Computed properties of Ta3Mo3C4N2 (P2)

This crystal was built from MoN (P-6m2) by making a 3 + 3 superlattice of Mo and Ta (10-10) planes, then rearranging the Ta and Mo atoms into a pattern of space group Pmm2, then replacing 66.7% of the N by C in an ordered pattern.

How was it computed?
Our DFT code relaxed the cell in r2SCAN, with our DFT code's soft PAW datasets, plane waves to 500 eV, Gaussian smearing of 0.1 eV. A copy was also relaxed with the hybrid HSE06 (our DFT code).

Computing times, on virtual CPUs of a shared AMD EPYC server
Method | k-points | One run
r2SCAN (our DFT code) | 9×7×6 | 2.8 min on 1 CPU
OFR2 (VASP) | 9×7×6 | not given
r2SCAN+SOC (our DFT code) | 9×7×6 | 3.1 min on 4 CPUs
HSE06 (our DFT code) | 9×7×6 | 2.4 min on 8 CPUs
One run is the wall time to compute the 12-atom cell from scratch, at fixed geometry with those k-points, plus any analysis of its bands, orbitals and charges, which differs between methods.

The formation energy's elemental references include diamond-cubic C. HSE06 tends to make a metal's bands too wide and its moments too large, so a GGA is often nearer to measurement. The density of states is a broadened average over interpolated bands, and can be 20% or more from the value at the Fermi level itself.

Where are the atoms?
{"space_group": "P2 (No. 3)", "abc_angstrom": [4.099, 5.095, 6.411], "angles": [90, 106.59, 90], "sites": [["C", "2e", 0.1657, 0.1648, 0.8339], ["N", "1d", 0.5, 0.1588, 0.5], ["C", "2e", 0.1656, 0.6547, 0.3349], ["N", "1c", 0.5, 0.66, 0], ["Ta", "1b", 0, 0.9936, 0.5], ["Ta", "2e", 0.3344, 0.9921, 0.167], ["Mo", "2e", 0.3328, 0.4923, 0.6664], ["Mo", "1a", 0, 0.4914, 0]]}

What is known of its stability?
At 0 K, PBEsol in our DFT code finds no imaginary vibration at the zone centre. Its r2SCAN energy of mixing from TaMoN2 and TaMoC2 in the Pmm2 structure is −119 meV/atom.

What does the calculation predict?
Formation energy (eV/atom): r2SCAN gives −0.573, HSE06 gives −0.529
Volume per atom (Å³): r2SCAN gives 10.69, HSE06 gives 10.53
Bulk modulus (GPa): r2SCAN gives 347
Density of states within 0.4 eV of E_F (states/eV per atom): r2SCAN gives 0.33, HSE06 gives 0.27

It has no band gap in r2SCAN, and the states at the Fermi level are mainly Mo d and Ta d. It has none in HSE06 either.